Relaxed structures: Au6In

In Au6In, every Au atom was replaced by Ni, Pd or Pt. Each began in the structure of Au6In, and the atoms and the lattice relaxed within its symmetry.

Au6In (R-3), unstable to distortion according to a learned potential, relaxed in PBEsol:
{"group": "R-3", "cell": {"a": 12.23, "c": 2.864}, "sites": [["Au", "18f", 0.052, 0.81, 0.6356], ["In", "3a", 0, 0, 0]]}

Au6In (R-3), unstable to distortion according to a learned potential, relaxed in HSE06:
{"group": "R-3", "cell": {"a": 12.287, "c": 2.93}, "sites": [["Au", "18f", 0.0512, 0.81, 0.6439], ["In", "3a", 0, 0, 0]]}

Ni6In (R-3), spin-polarized, unstable to distortion according to a learned potential, relaxed in PBEsol:
{"group": "R-3", "cell": {"a": 10.537, "c": 2.567}, "sites": [["In", "3a", 0, 0, 0], ["Ni", "18f", 0.0575, 0.8056, 0.5856]]}

Pd6In (R-3), unstable to distortion according to a learned potential, relaxed in PBEsol:
{"group": "R-3", "cell": {"a": 11.598, "c": 2.761}, "sites": [["In", "3a", 0, 0, 0], ["Pd", "18f", 0.049, 0.8097, 0.6671]]}

Pd6In (R-3), unstable to distortion according to a learned potential, relaxed in HSE06:
{"group": "R-3", "cell": {"a": 11.646, "c": 2.816}, "sites": [["In", "3a", 0, 0, 0], ["Pd", "18f", 0.048, 0.8108, 0.6759]]}

Pt6In (R-3), unstable to distortion according to a learned potential, relaxed in PBEsol:
{"group": "R-3", "cell": {"a": 11.773, "c": 2.764}, "sites": [["In", "3a", 0, 0, 0], ["Pt", "18f", 0.0548, 0.8109, 0.6191]]}

Pt6In (R-3), unstable to distortion according to a learned potential, relaxed in HSE06:
{"group": "R-3", "cell": {"a": 11.794, "c": 2.771}, "sites": [["In", "3a", 0, 0, 0], ["Pt", "18f", 0.0534, 0.8116, 0.639]]}

Pd6In (R-3), held on the lattice of Au6In, relaxed in r2SCAN:
{"group": "R-3", "cell": {"a": 12.321, "c": 2.908}, "sites": [["In", "3a", 0, 0, 0], ["Pd", "18f", 0.0475, 0.8114, 0.6847]]}

Pd6In (R-3), held on the lattice of Au6In, relaxed in PBEsol:
{"group": "R-3", "cell": {"a": 12.231, "c": 2.864}, "sites": [["In", "3a", 0, 0, 0], ["Pd", "18f", 0.0491, 0.8103, 0.6709]]}

Pd6In (R-3), held on the lattice of Au6In, relaxed in HSE06:
{"group": "R-3", "cell": {"a": 12.285, "c": 2.93}, "sites": [["In", "3a", 0, 0, 0], ["Pd", "18f", 0.0464, 0.8128, 0.6911]]}
